Relaxed structures: SiC

Biaxial strain was applied to SiC in the (0001) plane. Positive strain is tensile. The atoms and the rest of the lattice relaxed, so that the only stress is the imposed one.

SiC (P63mc), -0.8% biaxial strain in the (0001) plane, relaxed in PBE (VASP):
{"group": "P6_3mc", "cell": {"a": 3.07, "c": 40.561}, "sites": [["C", "2a", 0, 0, 0.1717], ["C", "2a", 0, 0, 0.2968], ["C", "2a", 0, 0, 0.4218], ["C", "2b", "1/3", "2/3", 0.0469], ["C", "2b", "1/3", "2/3", 0.2344], ["C", "2b", "1/3", "2/3", 0.4843], ["C", "2b", "1/3", "2/3", 0.6093], ["C", "2b", "1/3", "2/3", 0.8594], ["Si", "2a", 0, 0, 0.125], ["Si", "2a", 0, 0, 0.25], ["Si", "2a", 0, 0, 0.3751], ["Si", "2b", "1/3", "2/3", 0], ["Si", "2b", "1/3", "2/3", 0.1875], ["Si", "2b", "1/3", "2/3", 0.4375], ["Si", "2b", "1/3", "2/3", 0.5626], ["Si", "2b", "1/3", "2/3", 0.8126]]}

SiC (P63mc), +0.8% biaxial strain in the (0001) plane, relaxed in PBE (VASP):
{"group": "P6_3mc", "cell": {"a": 3.119, "c": 40.438}, "sites": [["C", "2a", 0, 0, 0.1718], ["C", "2a", 0, 0, 0.2969], ["C", "2a", 0, 0, 0.4219], ["C", "2b", "1/3", "2/3", 0.0471], ["C", "2b", "1/3", "2/3", 0.2345], ["C", "2b", "1/3", "2/3", 0.4844], ["C", "2b", "1/3", "2/3", 0.6094], ["C", "2b", "1/3", "2/3", 0.8596], ["Si", "2a", 0, 0, 0.1249], ["Si", "2a", 0, 0, 0.2499], ["Si", "2a", 0, 0, 0.375], ["Si", "2b", "1/3", "2/3", 0.1874], ["Si", "2b", "1/3", "2/3", 0.4374], ["Si", "2b", "1/3", "2/3", 0.5624], ["Si", "2b", "1/3", "2/3", 0.8124], ["Si", "2b", "1/3", "2/3", 0.9999]]}

SiC (P63mc), +1.6% biaxial strain in the (0001) plane, relaxed in PBE (VASP):
{"group": "P6_3mc", "cell": {"a": 3.144, "c": 40.38}, "sites": [["C", "2a", 0, 0, 0.1719], ["C", "2a", 0, 0, 0.2969], ["C", "2a", 0, 0, 0.422], ["C", "2b", "1/3", "2/3", 0.0471], ["C", "2b", "1/3", "2/3", 0.2346], ["C", "2b", "1/3", "2/3", 0.4844], ["C", "2b", "1/3", "2/3", 0.6095], ["C", "2b", "1/3", "2/3", 0.8596], ["Si", "2a", 0, 0, 0.1248], ["Si", "2a", 0, 0, 0.2499], ["Si", "2a", 0, 0, 0.3749], ["Si", "2b", "1/3", "2/3", 0.1874], ["Si", "2b", "1/3", "2/3", 0.4373], ["Si", "2b", "1/3", "2/3", 0.5624], ["Si", "2b", "1/3", "2/3", 0.8124], ["Si", "2b", "1/3", "2/3", 0.9999]]}

SiC (P63mc), +1.6% biaxial strain in the (0001) plane, other dimensions held, relaxed in PBE (VASP):
{"group": "P6_3mc", "cell": {"a": 3.144, "c": 40.498}, "sites": [["C", "2a", 0, 0, 0.1719], ["C", "2a", 0, 0, 0.2969], ["C", "2a", 0, 0, 0.422], ["C", "2b", "1/3", "2/3", 0.0471], ["C", "2b", "1/3", "2/3", 0.2346], ["C", "2b", "1/3", "2/3", 0.4844], ["C", "2b", "1/3", "2/3", 0.6095], ["C", "2b", "1/3", "2/3", 0.8596], ["Si", "2a", 0, 0, 0.1248], ["Si", "2a", 0, 0, 0.2499], ["Si", "2a", 0, 0, 0.3749], ["Si", "2b", "1/3", "2/3", 0.1874], ["Si", "2b", "1/3", "2/3", 0.4374], ["Si", "2b", "1/3", "2/3", 0.5624], ["Si", "2b", "1/3", "2/3", 0.8124], ["Si", "2b", "1/3", "2/3", 0.9999]]}
